Computed properties of NaAgCl2 (P4/mmm)

NaAgCl2 was derived from NaCl (Fm-3m) by making a 1 + 1 superlattice of Na and Ag (110) planes.

Method
The geometry is from PBEsol (our DFT code, 420 eV cutoff) under symmetry constraints. Single-point runs followed with G0W0@PBE (VASP) and r2SCAN (our DFT code). Values from the machine-learned potential MACE-MPA-0 follow a separate relaxation.

Computing times, on virtual CPUs of a shared Intel Xeon (Granite Rapids) server
Method | k-points | One run
PBEsol (our DFT code) | 8×8×6 | 15 s on 1 CPU
r2SCAN (our DFT code) | 8×8×6 | 35 s on 1 CPU
HSE06@PBE (GPAW) | 4×4×3 | not given
G0W0@PBE (VASP) | 4×4×3 | not given
MACE-MPA-0 | n/a | under 1 s on 1 CPU
One run is the wall time to compute the 4-atom cell from scratch, at fixed geometry with those k-points, plus any analysis of its bands, orbitals and charges, which differs between methods.

The G0W0@PBE k-mesh misses a band edge, which was reached by a step of 0.10 eV along the PBEsol bands.

Structure
{"space_group": "P4/mmm (No. 123)", "abc_angstrom": [3.894, 3.894, 5.491], "angles": [90, 90, 90], "sites": [["Ag", "1a", 0, 0, 0], ["Na", "1d", 0.5, 0.5, 0.5], ["Cl", "1b", 0, 0, 0.5], ["Cl", "1c", 0.5, 0.5, 0]]}

Na has 6 Cl at 2.75 Å; Ag has 6 Cl at 2.75 Å.

Stability
At 0 K, PBEsol finds no imaginary vibration at the zone centre.

Properties
Band gap (eV): PBEsol gives 1.15, G0W0@PBE gives 2.92, r2SCAN gives 1.93
Formation energy (eV/atom): PBEsol gives −1.140, MACE-MPA-0 gives −1.232
Volume per atom (Å³): PBEsol gives 20.82, MACE-MPA-0 gives 22.68
Mean static permittivity: PBEsol gives 9.7
Bulk modulus (GPa): PBEsol gives 41, MACE-MPA-0 gives 31
Harmonic-mean electron mass (m_e): PBEsol gives 0.294, r2SCAN gives 0.322

In PBEsol the gap is indirect; the valence edge is mainly Cl p and Ag d; the conduction edge is mainly Ag s and Cl s. BLYP in the program VASP disagrees on the mean static permittivity, giving 12.9.